Tetragonal DyNi9Ge4 from first principles

The starting structure is that of TbCo9Si4 (I4/mcm), with Tb replaced by Dy, Co replaced by Ni, and Si replaced by Ge.

VASP relaxed the atoms and the lattice in PBE, with PBE PAW potentials (Ni_pv, Ge_d, Dy_3), a 520 eV cutoff, Gaussian smearing of 0.1 eV and 5×5×5 k-points along the computed cell's own vectors. The spins are collinear and spin–orbit coupling is left out, so no moment has an orbital part. An atom's moment is the part within a sphere round it, so the atoms' moments needn't add up to the cell's.

Computing times, on virtual CPUs of a shared server
Method | k-points | Work | Runs | Total CPU time
PBE (VASP) | 5×5×5 | 1 cell of 28 atoms, relaxed | 2 | 4.7 h
A total includes any relaxation, mostly from another method's geometry, and further runs for band edges, spin states, other properties or references, whose cells and meshes can differ.

The 4f electrons of Dy are frozen in the core, as in Dy³⁺, so no computed moment includes theirs. By Hund's rules the free ion has 10 μB, from spin and orbit together, and a crystal's field can lower that. The PBE formation energy is against the pure elements, each relaxed by the same method, and has no fitted corrections. In a test on known compounds, such values lay typically 0.05 eV per atom from measured enthalpies, and over 0.18 in one case of ten. It doesn't show whether the crystal is stable against other compounds.

Property | Method and value
Net spin moment of the 28-atom cell, without the 4f electrons of Dy | PBE gives 0.00 μB
Formation energy | PBE gives −0.386 eV/atom
Volume | PBE gives 13.11 Å³ per atom

In PBE the state given has no atom with a moment of 0.1 μB or more, and no gap or one of under 0.1 eV. Its spins started with sizes of 1.5 μB on Ni. The crystal was relaxed from a start with parallel spins. No antiparallel start was tried, and one might keep its moments. The relaxation kept the symmetry of the atoms and their starting spins. Any distortions of under 0.02 Å were then averaged out.

The crystal is tetragonal, I4/mcm (No. 140), with a = 7.911 Å, c = 11.733 Å. These and the sites are of the conventional cell, and the computed one has 28 atoms.

Element | Site | Position | Spin moment in PBE, without the 4f electrons of Dy (μB)
Ni | 16k | 0.0686, 0.2021, 0 | 0.00
Ni | 16l | 0.1268, 0.3732, 0.1818 | 0.00
Ni | 4d | 0, 1/2, 0 | 0.00
Ge | 16l | 0.3276, 0.1724, 0.1228 | 0.00
Dy | 4a | 0, 0, 1/4 | 0.00